Crystal record: CrBSnO5 (P3121)

The starting structure is that of PbBPO5 (P3121), with P replaced by Cr, and Pb replaced by Sn.

Method
VASP relaxed the atoms and the lattice in PBE+U, with PBE PAW potentials (B, O, Cr_pv, Sn_d), a 520 eV cutoff, Gaussian smearing of 0.05 eV, U = 3.7 eV on Cr d and 4×4×3 k-points along the computed cell's own vectors. r2SCAN was run once at that geometry, with no U, from the same starting spins. Its potential for Cr has the 3p shell in the core. The spins are collinear and spin–orbit coupling is left out, so no moment has an orbital part. An atom's moment is the part within a sphere round it, so the atoms' moments needn't add up to the cell's. In a test, such moments on V to Ni lay typically 0.2 to 0.4 μB from measured ordered moments. In a test, a search of spin orders like the one below ended with antiparallel spins for three in four known antiferromagnets, and with parallel ones for seven in eight ferromagnets.

Computing times, on virtual CPUs of a shared server
Method | k-points | Work | Runs | Total CPU time
PBE+U (VASP) | 4×4×3 | 1 cell of 24 atoms, relaxed | 3 | 59 min
r2SCAN (VASP) | 4×4×3 | 1 cell of 24 atoms, fixed geometry | 1 | 40 min
A total includes any relaxation, mostly from another method's geometry, and further runs for band edges, spin states, other properties or references, whose cells and meshes can differ.

A machine-learned potential finds that the relaxed structure, once disturbed, distorts and gains about 21 meV per atom or more. The PBE+U formation energy is against the pure elements, each relaxed by the same method but with no U on Cr. It includes the fitted corrections of Wang et al. (2021) that the Materials Project uses: −0.687 eV for each O and −1.999 eV for each Cr. In a test on known compounds, such values lay typically 0.05 eV per atom from measured enthalpies, and over 0.18 in one case of ten. It doesn't show whether the crystal is stable against other compounds.

Structure
The crystal is trigonal, P3121 (No. 152), with a = 7.220 Å, c = 7.065 Å. These and the sites are of the conventional cell, and the computed one has 24 atoms.

Element | Site | Position | Spin moment in PBE+U (μB) | Spin moment in r2SCAN (μB)
B | 3a | 0.1073, 0.1073, 0 | 0.02 | 0.02
O | 6c | 0.1569, 0.6161, 0.3118 | −0.08 | −0.07
O | 3b | 0, 0.9666, 0.1667 | 0.00 | 0.00
O | 6c | 0.1349, 0.3237, 0.0136 | −0.01 | 0.01
Cr | 3b | 0, 0.4188, 0.1667 | 1.14 | 1.06
Sn | 3a | 0.3340, 0, 1/3 | −0.01 | −0.01

Results
Property | Method and value
Net spin moment of the 24-atom cell | PBE+U gives 3.00 μB, r2SCAN gives 3.00 μB
Formation energy | PBE+U gives −2.019 eV/atom
Volume | PBE+U gives 13.29 Å³ per atom

In PBE+U the state given has parallel spins, and a gap at the computed k-points. Its spins started with sizes of 4 μB on Cr. The crystal was first relaxed from a start with parallel spins, and one other pattern of signs was then tried at that geometry. The first state is the one given. The other had antiparallel spins that don't cancel, with a net moment of 1.00 μB for this cell, and lay within 1 meV per atom of Cr of it, above or below. So small a difference leaves the true order open. The relaxation kept the symmetry of the atoms and their starting spins. Any distortions of under 0.02 Å were then averaged out.